Orthorhombic SmMo2Fe10 from first principles

The starting structure is Materials Project mp-1219335.

VASP relaxed the atoms and the lattice in PBE, with PBE PAW potentials (Fe_pv, Mo_pv, Sm_3), a 520 eV cutoff, Gaussian smearing of 0.1 eV and 6×6×6 k-points along the computed cell's own vectors. The spins are collinear and spin–orbit coupling is left out, so no moment has an orbital part. An atom's moment is the part within a sphere round it, so the atoms' moments needn't add up to the cell's. In a test, such moments on V to Ni lay typically 0.2 to 0.4 μB from measured ordered moments. In a test, a search of spin orders like the one below ended with antiparallel spins for three in four known antiferromagnets, and with parallel ones for seven in eight ferromagnets.

Computing times, on virtual CPUs of a shared Intel Xeon server
Method | k-points | Work | Runs | Total CPU time
PBE (VASP) | 6×6×6 | 1 cell of 13 atoms, relaxed | 6 | 26 h
A total includes any relaxation, mostly from another method's geometry, and further runs for band edges, spin states, other properties or references, whose cells and meshes can differ.

The 4f electrons of Sm are frozen in the core, as in Sm³⁺, so no computed moment includes theirs. By Hund's rules the free ion has 0.71 μB, from spin and orbit together, and a crystal's field can lower that. The PBE formation energy is against the pure elements, each relaxed by the same method, and has no fitted corrections. In a test on known compounds, such values lay typically 0.05 eV per atom from measured enthalpies, and over 0.18 in one case of ten. It doesn't show whether the crystal is stable against other compounds.

The crystal is orthorhombic (Immm). Its 13-atom cell in extended XYZ format, in Å:
13
Lattice="-2.3585 4.2811 4.313 2.3585 -4.2811 4.313 2.3585 4.2811 -4.313" pbc="T T T"
Fe 1.179 2.141 -2.156
Fe 1.179 -2.141 2.156
Fe 1.179 2.141 2.156
Fe -1.179 2.141 2.156
Fe 2.359 1.905 0
Fe 0 2.376 4.313
Fe 2.359 0 1.986
Fe 0 4.281 2.327
Fe 0 5.49 0
Fe 0 3.072 0
Mo 0 0 5.533
Mo 0 0 3.093
Sm 0 0 0

Spin moments in μB, without the 4f electrons of Sm, in the same order of atoms:
PBE: 1.71 1.71 1.71 1.71 2.13 2.13 1.96 1.96 2.48 2.48 −0.52 −0.52 −0.21

Net spin moment of the 13-atom cell, without the 4f electrons of Sm: PBE gives 18.28 μB
Formation energy: PBE gives 0.011 eV/atom
Volume: PBE gives 13.40 Å³ per atom

In PBE the state given has antiparallel spins that don't cancel, and no gap or one of under 0.1 eV. Its spins started with sizes of 3 μB on Fe. The crystal was first relaxed from a start with parallel spins, and one other pattern of signs was then tried at that geometry. The first state is the one given. The other had antiparallel spins that don't cancel, with a net moment of 14.61 μB for this cell, and lay 34 meV per atom of Fe above it. An order that wasn't tried may lie lower. The relaxation kept the symmetry of the atoms and their starting spins. Any distortions of under 0.02 Å were then averaged out.

The measured saturation moment per atom is 1.045 μB at 4 K (quoted by Benea et al., 2024; on samples of about this composition whose sites are disordered; it includes the orbital moment).